Relaxed structures: CaGe2O5

Hydrostatic pressure was applied to CaGe2O5. The atoms and the lattice relaxed at each pressure.

CaGe2O5 (P-1), relaxed in PBEsol (GPAW) (doubtful: two programs disagree under PBEsol):
{"group": "P-1", "cell": {"a": 5.424, "b": 5.568, "c": 6.919, "alpha": 105.5, "beta": 101.65, "gamma": 106.93}, "sites": [["Ca", "2i", 0.3415, 0.682, 0.2271], ["Ge", "1a", 0, 0, 0], ["Ge", "1b", 0, 0, 0.5], ["Ge", "2i", 0.3108, 0.6808, 0.7409], ["O", "2i", 0.0714, 0.9271, 0.2452], ["O", "2i", 0.072, 0.681, 0.883], ["O", "2i", 0.2655, 0.3553, 0.58], ["O", "2i", 0.301, 0.8866, 0.5858], ["O", "2i", 0.3791, 0.2328, 0.0596]]}

CaGe2O5 (P-1), at 3 GPa, relaxed in HSE06 (VASP) (doubtful: two programs disagree under PBEsol):
{"group": "P-1", "cell": {"a": 5.383, "b": 5.513, "c": 6.841, "alpha": 105.31, "beta": 101.62, "gamma": 106.94}, "sites": [["Ca", "2i", 0.3402, 0.6818, 0.2285], ["Ge", "1a", 0, 0, 0], ["Ge", "1b", 0, 0, 0.5], ["Ge", "2i", 0.3109, 0.6803, 0.7409], ["O", "2i", 0.0675, 0.93, 0.2454], ["O", "2i", 0.0758, 0.6842, 0.8829], ["O", "2i", 0.261, 0.3568, 0.5813], ["O", "2i", 0.2991, 0.8852, 0.5877], ["O", "2i", 0.3798, 0.2326, 0.0642]]}

CaGe2O5 (P-1), at 3 GPa, relaxed in PBEsol (GPAW) (doubtful: two programs disagree under PBEsol):
{"group": "P-1", "cell": {"a": 5.366, "b": 5.547, "c": 6.864, "alpha": 105.77, "beta": 100.93, "gamma": 107.33}, "sites": [["Ca", "2i", 0.3453, 0.6834, 0.2217], ["Ge", "1a", 0, 0, 0], ["Ge", "1b", 0, 0, 0.5], ["Ge", "2i", 0.3103, 0.6794, 0.7376], ["O", "2i", 0.0656, 0.6778, 0.8785], ["O", "2i", 0.07, 0.9233, 0.2431], ["O", "2i", 0.2699, 0.354, 0.5765], ["O", "2i", 0.3011, 0.885, 0.5825], ["O", "2i", 0.3833, 0.2307, 0.0562]]}

CaGe2O5 (P-1), at 3 GPa, relaxed in r2SCAN (VASP) (doubtful: two programs disagree under PBEsol):
{"group": "P-1", "cell": {"a": 5.374, "b": 5.53, "c": 6.838, "alpha": 105.51, "beta": 101.1, "gamma": 107.21}, "sites": [["Ca", "2i", 0.3431, 0.6825, 0.2242], ["Ge", "1a", 0, 0, 0], ["Ge", "1b", 0, 0, 0.5], ["Ge", "2i", 0.3107, 0.6792, 0.7383], ["O", "2i", 0.0665, 0.9264, 0.2437], ["O", "2i", 0.0715, 0.6818, 0.88], ["O", "2i", 0.2643, 0.3555, 0.5781], ["O", "2i", 0.2994, 0.8844, 0.5848], ["O", "2i", 0.3823, 0.2317, 0.0615]]}

CaGe2O5 (P-1), at 6 GPa, relaxed in HSE06 (VASP) (doubtful: two programs disagree under PBEsol):
{"group": "P-1", "cell": {"a": 5.33, "b": 5.495, "c": 6.792, "alpha": 105.59, "beta": 100.93, "gamma": 107.29}, "sites": [["Ca", "2i", 0.3437, 0.6833, 0.2231], ["Ge", "1a", 0, 0, 0], ["Ge", "1b", 0, 0, 0.5], ["Ge", "2i", 0.3103, 0.6788, 0.7377], ["O", "2i", 0.0661, 0.9266, 0.2434], ["O", "2i", 0.0698, 0.6812, 0.8785], ["O", "2i", 0.2651, 0.3553, 0.5785], ["O", "2i", 0.2989, 0.8832, 0.5844], ["O", "2i", 0.3838, 0.2305, 0.0612]]}

CaGe2O5 (P-1), at 6 GPa, relaxed in PBEsol (GPAW) (doubtful: two programs disagree under PBEsol):
{"group": "P-1", "cell": {"a": 5.316, "b": 5.526, "c": 6.818, "alpha": 106.08, "beta": 100.35, "gamma": 107.61}, "sites": [["Ca", "2i", 0.3478, 0.684, 0.2176], ["Ge", "1a", 0, 0, 0], ["Ge", "1b", 0, 0, 0.5], ["Ge", "2i", 0.3102, 0.6776, 0.7339], ["O", "2i", 0.0613, 0.6754, 0.8744], ["O", "2i", 0.0663, 0.9177, 0.2405], ["O", "2i", 0.2737, 0.3524, 0.572], ["O", "2i", 0.3013, 0.8838, 0.5795], ["O", "2i", 0.3861, 0.2296, 0.0552]]}

CaGe2O5 (P-1), at 6 GPa, relaxed in r2SCAN (VASP) (doubtful: two programs disagree under PBEsol):
{"group": "P-1", "cell": {"a": 5.324, "b": 5.511, "c": 6.794, "alpha": 105.81, "beta": 100.51, "gamma": 107.48}, "sites": [["Ca", "2i", 0.3458, 0.6834, 0.2195], ["Ge", "1a", 0, 0, 0], ["Ge", "1b", 0, 0, 0.5], ["Ge", "2i", 0.3102, 0.6774, 0.7345], ["O", "2i", 0.0633, 0.9215, 0.2413], ["O", "2i", 0.0669, 0.6793, 0.8758], ["O", "2i", 0.268, 0.3538, 0.5742], ["O", "2i", 0.2994, 0.8828, 0.5816], ["O", "2i", 0.3854, 0.2304, 0.0603]]}

CaGe2O5 (P-1), at 12 GPa, relaxed in HSE06 (VASP) (doubtful: two programs disagree under PBEsol):
{"group": "P-1", "cell": {"a": 5.245, "b": 5.458, "c": 6.715, "alpha": 106.12, "beta": 99.98, "gamma": 107.73}, "sites": [["Ca", "2i", 0.3478, 0.6843, 0.2162], ["Ge", "1a", 0, 0, 0], ["Ge", "1b", 0, 0, 0.5], ["Ge", "2i", 0.3102, 0.676, 0.7314], ["O", "2i", 0.0601, 0.9175, 0.2392], ["O", "2i", 0.0629, 0.6771, 0.8717], ["O", "2i", 0.2714, 0.3525, 0.5712], ["O", "2i", 0.2992, 0.8812, 0.5793], ["O", "2i", 0.3881, 0.2287, 0.0598]]}

CaGe2O5 (P-1), at 12 GPa, relaxed in PBEsol (GPAW) (doubtful: two programs disagree under PBEsol):
{"group": "P-1", "cell": {"a": 5.226, "b": 5.493, "c": 6.739, "alpha": 107.04, "beta": 99.25, "gamma": 107.98}, "sites": [["Ca", "2i", 0.3514, 0.6849, 0.2094], ["Ge", "1a", 0, 0, 0], ["Ge", "1b", 0, 0, 0.5], ["Ge", "2i", 0.3102, 0.6728, 0.7239], ["O", "2i", 0.0524, 0.9011, 0.233], ["O", "2i", 0.0545, 0.6712, 0.8646], ["O", "2i", 0.2819, 0.3465, 0.5611], ["O", "2i", 0.3012, 0.8805, 0.5725], ["O", "2i", 0.3906, 0.2279, 0.0578]]}

CaGe2O5 (P-1), at 12 GPa, relaxed in r2SCAN (VASP) (doubtful: two programs disagree under PBEsol):
{"group": "P-1", "cell": {"a": 5.24, "b": 5.474, "c": 6.719, "alpha": 106.51, "beta": 99.56, "gamma": 107.85}, "sites": [["Ca", "2i", 0.3494, 0.6845, 0.2123], ["Ge", "1a", 0, 0, 0], ["Ge", "1b", 0, 0, 0.5], ["Ge", "2i", 0.3101, 0.6737, 0.7268], ["O", "2i", 0.0539, 0.9095, 0.2359], ["O", "2i", 0.0607, 0.6754, 0.8682], ["O", "2i", 0.275, 0.3496, 0.5656], ["O", "2i", 0.2993, 0.88, 0.5758], ["O", "2i", 0.3893, 0.2286, 0.0611]]}
